Computed properties of Pb3Hg3SeTe5 (Cm)

This crystal was derived from Pb3Cd3SeTe5 (Cm; itself made from PbTe by substitution) by replacing Cd by Hg.

How was it computed?
VASP relaxed the cell in PBEsol, with PBE PAW potentials (Se, Te, Hg, Pb_d), a 450 eV cutoff, Gaussian smearing of 0.02 eV. That geometry also served for the hybrid HSE06 (VASP). A copy was also relaxed with the machine-learned potential MACE-MPA-0.

Computing times, on virtual CPUs of a shared Intel Xeon server
Method | k-points | One run
PBEsol (VASP) | 6×3×6 | not given
r2SCAN (GPAW) | 6×3×6 | 45 min on 8 CPUs
HSE06 (VASP) | 4×2×4 | not given
MACE-MPA-0 | n/a | under 1 s on 1 CPU
One run is the wall time to compute the 12-atom cell from scratch, at fixed geometry with those k-points, plus any analysis of its bands, orbitals and charges, which differs between methods.

An atom moved by 1.2 Å as the cell relaxed, so its bonds may not be those that it was built with. The cell's proportions changed by 39% as it relaxed. Spin-orbit coupling is left out of the properties listed below, though the crystal holds Hg, Pb and Te.

Where are the atoms?
The crystal is monoclinic (Cm). Its primitive cell in fractional coordinates:
a, b, c = 4.551, 11.137, 8.797 Å; α, β, γ = 105.56°, 104.99°, 90°
Se 0.6993 0.8189 0.3986
Hg 0.2047 0.6977 0.4094
Hg 0.1301 0.0982 0.2602
Hg 0.8418 0.0046 0.6837
Te 0.9811 0.9123 0.9622
Te 0.0367 0.5315 0.0735
Te 0.6435 0.2579 0.2871
Te 0.3264 0.5723 0.6527
Te 0.3054 0.1317 0.6109
Pb 0.8282 0.392 0.6564
Pb 0.493 0.343 0.9861
Pb 0.5097 0.74 0.0193

What does the calculation predict?
Property | Method and value
Band gap (eV) | PBEsol gives 0.49, HSE06 gives 1.02
Formation energy (eV/atom) | PBEsol gives −0.163, MACE-MPA-0 gives −0.229
Volume per atom (Å³) | PBEsol gives 34.48, MACE-MPA-0 gives 37.65
Bulk modulus (GPa) | MACE-MPA-0 gives 23
Harmonic-mean hole mass (m_e) | PBEsol gives 0.45

In PBEsol the gap is indirect.

What is known of its stability?
At 0 K, MACE-MPA-0 finds no imaginary vibration in a supercell of 48 atoms.